Relaxed structures: V3Si

The amount of Cr in V3Si was varied, by putting it in place of one V atom in cells of 32, 16 and 8 atoms. In each cell the atoms and the lattice relaxed.

V3Si (Pm-3n), relaxed in WC (GPAW):
{"group": "Pm-3n", "cell": {"a": 4.668}, "sites": [["Si", "2a", 0, 0, 0], ["V", "6c", 0, 0.5, 0.25]]}

V3Si (Pm-3n), relaxed in r2SCAN+rVV10 (our DFT code):
{"group": "Pm-3n", "cell": {"a": 4.668}, "sites": [["Si", "2a", 0, 0, 0], ["V", "6c", 0, 0.5, 0.25]]}

Cr substituting for V in V3Si (Pm-3n), 4.17% Cr, relaxed in r2SCAN (our DFT code) (doubtful: the cells may differ in a second way, such as a distortion that only some of them made, so their differences needn't come from the stated change):
{"group": "I-4m2", "cell": {"a": 9.3, "c": 9.413}, "sites": [["Cr", "2c", 0, 0.5, 0.25], ["Si", "8i", 0, 0.2507, 0.6247], ["Si", "8i", 0, 0.251, 0.1254], ["V", "2a", 0, 0, 0], ["V", "2b", 0, 0, 0.5], ["V", "2d", 0, 0.5, 0.75], ["V", "4e", 0, 0, 0.25], ["V", "4f", 0, 0.5, 0.004], ["V", "16j", 0.1229, 0.2505, 0.3742], ["V", "16j", 0.1232, 0.2502, 0.8755]]}

Cr substituting for V in V3Si (Pm-3n), 4.17% Cr, relaxed in PBEsol (our DFT code) (doubtful: the cells may differ in a second way, such as a distortion that only some of them made, so their differences needn't come from the stated change):
{"group": "I-4m2", "cell": {"a": 9.267, "c": 9.312}, "sites": [["Cr", "2c", 0, 0.5, 0.25], ["Si", "8i", 0, 0.2505, 0.625], ["Si", "8i", 0, 0.2515, 0.1252], ["V", "2a", 0, 0, 0], ["V", "2b", 0, 0, 0.5], ["V", "2d", 0, 0.5, 0.75], ["V", "4e", 0, 0, 0.2492], ["V", "4f", 0, 0.5, 0.0032], ["V", "16j", 0.1238, 0.2503, 0.3743], ["V", "16j", 0.1248, 0.2503, 0.8754]]}

Cr substituting for V in V3Si (Pm-3n), 4.17% Cr, relaxed in r2SCAN+rVV10 (our DFT code) (doubtful: the cells may differ in a second way, such as a distortion that only some of them made, so their differences needn't come from the stated change):
{"group": "I-4m2", "cell": {"a": 9.29, "c": 9.375}, "sites": [["Cr", "2c", 0, 0.5, 0.25], ["Si", "8i", 0, 0.2507, 0.6248], ["Si", "8i", 0, 0.2512, 0.1253], ["V", "2a", 0, 0, 0], ["V", "2b", 0, 0, 0.5], ["V", "2d", 0, 0.5, 0.75], ["V", "4e", 0, 0, 0.2498], ["V", "4f", 0, 0.5, 0.0039], ["V", "16j", 0.1233, 0.2505, 0.3743], ["V", "16j", 0.1238, 0.2503, 0.8754]]}

Cr substituting for V in V3Si (Pm-3n), 4.17% Cr, relaxed in HSE06 (our DFT code) (doubtful: the cells may differ in a second way, such as a distortion that only some of them made, so their differences needn't come from the stated change):
{"group": "I-4m2", "cell": {"a": 9.251, "c": 9.401}, "sites": [["Cr", "2c", 0, 0.5, 0.25], ["Si", "8i", 0, 0.25, 0.126], ["Si", "8i", 0, 0.2511, 0.6236], ["V", "2a", 0, 0, 0], ["V", "2b", 0, 0, 0.5], ["V", "2d", 0, 0.5, 0.75], ["V", "4e", 0, 0, 0.2525], ["V", "4f", 0, 0.5, 0.0071], ["V", "16j", 0.1217, 0.2503, 0.8755], ["V", "16j", 0.1239, 0.2506, 0.3741]]}

Cr substituting for V in V3Si (Pm-3n), 8.33% Cr, relaxed in r2SCAN (our DFT code) (doubtful: the cells may differ in a second way, such as a distortion that only some of them made, so their differences needn't come from the stated change):
{"group": "I-42m", "cell": {"a": 6.562, "c": 9.396}, "sites": [["Cr", "2b", 0, 0, 0.5], ["Si", "8i", 0.2497, 0.2497, 0.3751], ["V", "2a", 0, 0, 0], ["V", "4e", 0, 0, 0.254], ["V", "16j", 0.1269, 0.3731, 0.1248]]}

Cr substituting for V in V3Si (Pm-3n), 8.33% Cr, relaxed in PBEsol (our DFT code) (doubtful: the cells may differ in a second way, such as a distortion that only some of them made, so their differences needn't come from the stated change):
{"group": "I-42m", "cell": {"a": 6.533, "c": 9.318}, "sites": [["Cr", "2b", 0, 0, 0.5], ["Si", "8i", 0.2496, 0.2496, 0.3752], ["V", "2a", 0, 0, 0], ["V", "4e", 0, 0, 0.2537], ["V", "16j", 0.126, 0.3735, 0.1248]]}

Cr substituting for V in V3Si (Pm-3n), 8.33% Cr, relaxed in r2SCAN+rVV10 (our DFT code) (doubtful: the cells may differ in a second way, such as a distortion that only some of them made, so their differences needn't come from the stated change):
{"group": "I-42m", "cell": {"a": 6.553, "c": 9.365}, "sites": [["Cr", "2b", 0, 0, 0.5], ["Si", "8i", 0.2496, 0.2496, 0.3751], ["V", "2a", 0, 0, 0], ["V", "4e", 0, 0, 0.2539], ["V", "16j", 0.1265, 0.3734, 0.1248]]}

Cr substituting for V in V3Si (Pm-3n), 8.33% Cr, relaxed in HSE06 (our DFT code) (doubtful: the cells may differ in a second way, such as a distortion that only some of them made, so their differences needn't come from the stated change):
{"group": "I-42m", "cell": {"a": 6.556, "c": 9.319}, "sites": [["Cr", "2b", 0, 0, 0.5], ["Si", "8i", 0.2498, 0.2498, 0.8748], ["V", "2a", 0, 0, 0], ["V", "4e", 0, 0, 0.2557], ["V", "16j", 0.1248, 0.3741, 0.6247]]}

Cr substituting for V in V3Si (Pm-3n), 16.7% Cr, relaxed in r2SCAN (our DFT code):
{"group": "P-4m2", "cell": {"a": 4.628, "c": 4.666}, "sites": [["Cr", "1a", 0, 0, 0], ["Si", "2g", 0, 0.5, 0.2501], ["V", "1d", 0, 0, 0.5], ["V", "4k", 0.2485, 0.5, 0.7516]]}

Cr substituting for V in V3Si (Pm-3n), 16.7% Cr, relaxed in PBEsol (our DFT code):
{"group": "P-4m2", "cell": {"a": 4.601, "c": 4.641}, "sites": [["Cr", "1a", 0, 0, 0], ["Si", "2g", 0, 0.5, 0.25], ["V", "1d", 0, 0, 0.5], ["V", "4k", 0.2479, 0.5, 0.7517]]}

Cr substituting for V in V3Si (Pm-3n), 16.7% Cr, relaxed in WC (GPAW):
{"group": "P-4m2", "cell": {"a": 4.624, "c": 4.649}, "sites": [["Cr", "1a", 0, 0, 0], ["Si", "2g", 0, 0.5, 0.2497], ["V", "1d", 0, 0, 0.5], ["V", "4k", 0.2491, 0.5, 0.7513]]}

Cr substituting for V in V3Si (Pm-3n), 16.7% Cr, relaxed in r2SCAN+rVV10 (our DFT code):
{"group": "P-4m2", "cell": {"a": 4.619, "c": 4.655}, "sites": [["Cr", "1a", 0, 0, 0], ["Si", "2g", 0, 0.5, 0.2501], ["V", "1d", 0, 0, 0.5], ["V", "4k", 0.2487, 0.5, 0.7515]]}

Cr substituting for V in V3Si (Pm-3n), 16.7% Cr, relaxed in HSE06 (our DFT code):
{"group": "P-4m2", "cell": {"a": 4.618, "c": 4.636}, "sites": [["Cr", "1a", 0, 0, 0], ["Si", "2g", 0, 0.5, 0.251], ["V", "1d", 0, 0, 0.5], ["V", "4k", 0.2508, 0.5, 0.7515]]}
